Relaxed structures: KLi2As

One point defect at a time was put into KLi2As: Li vacancy; Li interstitial. The perfect cell has 52 atoms. Its lattice was held, and the atoms relaxed.

A neutral Li vacancy in KLi2As (R-3m), 52-atom cell, relaxed in r2SCAN:
{"group": "R3", "cell": {"a": 15.963, "c": 16.731}, "sites": [["As", "3a", 0, 0, 0.5784], ["As", "9b", 0.0235, 0.5876, 0.2433], ["As", "9b", 0.0534, 0.1863, 0.9138], ["As", "9b", 0.1043, 0.3591, 0.2439], ["As", "9b", 0.1788, 0.1281, 0.2434], ["K", "3a", 0, 0, 0.0607], ["K", "9b", 0.0284, 0.5922, 0.7432], ["K", "9b", 0.0522, 0.1798, 0.4096], ["K", "9b", 0.1045, 0.3609, 0.7438], ["K", "9b", 0.1693, 0.1203, 0.7484], ["Li", "3a", 0, 0, 0.2598], ["Li", "9b", 0.0249, 0.5904, 0.9329], ["Li", "9b", 0.026, 0.5892, 0.5565], ["Li", "9b", 0.0511, 0.1802, 0.5979], ["Li", "9b", 0.0519, 0.1791, 0.2201], ["Li", "9b", 0.1015, 0.3595, 0.5566], ["Li", "9b", 0.1036, 0.3626, 0.9331], ["Li", "9b", 0.1681, 0.1198, 0.9276], ["Li", "9b", 0.1798, 0.1296, 0.557]]}

A neutral Li vacancy in KLi2As (R-3m), 52-atom cell, relaxed in PBEsol:
{"group": "R3", "cell": {"a": 15.885, "c": 16.579}, "sites": [["As", "3a", 0, 0, 0.5781], ["As", "9b", 0.0233, 0.5875, 0.2433], ["As", "9b", 0.0534, 0.1862, 0.9139], ["As", "9b", 0.1043, 0.3591, 0.2439], ["As", "9b", 0.1788, 0.1281, 0.2434], ["K", "3a", 0, 0, 0.0607], ["K", "9b", 0.0285, 0.5922, 0.7432], ["K", "9b", 0.0522, 0.1796, 0.4095], ["K", "9b", 0.1046, 0.3609, 0.7437], ["K", "9b", 0.169, 0.12, 0.7484], ["Li", "3a", 0, 0, 0.2608], ["Li", "9b", 0.0248, 0.5904, 0.9342], ["Li", "9b", 0.0259, 0.5891, 0.5553], ["Li", "9b", 0.0511, 0.1802, 0.5989], ["Li", "9b", 0.0519, 0.1791, 0.2189], ["Li", "9b", 0.1013, 0.3594, 0.5553], ["Li", "9b", 0.1037, 0.3628, 0.9344], ["Li", "9b", 0.1691, 0.1205, 0.9287], ["Li", "9b", 0.1798, 0.1297, 0.5558]]}

A neutral Li interstitial in KLi2As (R-3m), 52-atom cell, relaxed in r2SCAN:
{"group": "R3", "cell": {"a": 15.963, "c": 16.731}, "sites": [["As", "3a", 0, 0, 0.9964], ["As", "9b", 0.0263, 0.5902, 0.7083], ["As", "9b", 0.0519, 0.1796, 0.3718], ["As", "9b", 0.1032, 0.3605, 0.7081], ["As", "9b", 0.176, 0.1259, 0.7215], ["K", "3a", 0, 0, 0.5214], ["K", "9b", 0.0301, 0.5887, 0.2087], ["K", "9b", 0.0594, 0.2102, 0.8768], ["K", "9b", 0.1059, 0.3559, 0.2095], ["K", "9b", 0.184, 0.1347, 0.2043], ["Li", "3a", 0, 0, 0.3384], ["Li", "3a", 0, 0, 0.6952], ["Li", "3a", 0, 0, 0.837], ["Li", "9b", 0.0237, 0.5894, 0.0232], ["Li", "9b", 0.0237, 0.5886, 0.3978], ["Li", "9b", 0.0492, 0.1725, 0.0572], ["Li", "9b", 0.0513, 0.1802, 0.693], ["Li", "9b", 0.1017, 0.358, 0.3971], ["Li", "9b", 0.1028, 0.3594, 0.0247], ["Li", "9b", 0.1792, 0.1279, 0.3918], ["Li", "9b", 0.1812, 0.1295, 0.0042]]}

A neutral Li interstitial in KLi2As (R-3m), 52-atom cell, relaxed in PBEsol:
{"group": "R3", "cell": {"a": 15.885, "c": 16.579}, "sites": [["As", "3a", 0, 0, 0.9999], ["As", "9b", 0.0263, 0.5902, 0.7085], ["As", "9b", 0.052, 0.1795, 0.369], ["As", "9b", 0.1031, 0.3603, 0.7079], ["As", "9b", 0.1758, 0.1258, 0.7253], ["K", "3a", 0, 0, 0.52], ["K", "9b", 0.0308, 0.5894, 0.2088], ["K", "9b", 0.0594, 0.21, 0.8768], ["K", "9b", 0.1063, 0.3564, 0.2093], ["K", "9b", 0.1831, 0.1341, 0.2034], ["Li", "3a", 0, 0, 0.3369], ["Li", "3a", 0, 0, 0.6956], ["Li", "3a", 0, 0, 0.8385], ["Li", "9b", 0.0231, 0.5892, 0.0223], ["Li", "9b", 0.0236, 0.5884, 0.3995], ["Li", "9b", 0.0493, 0.173, 0.0584], ["Li", "9b", 0.0512, 0.1799, 0.6926], ["Li", "9b", 0.1016, 0.3578, 0.3983], ["Li", "9b", 0.1028, 0.3595, 0.023], ["Li", "9b", 0.1792, 0.1279, 0.3917], ["Li", "9b", 0.1814, 0.1297, 0.0025]]}
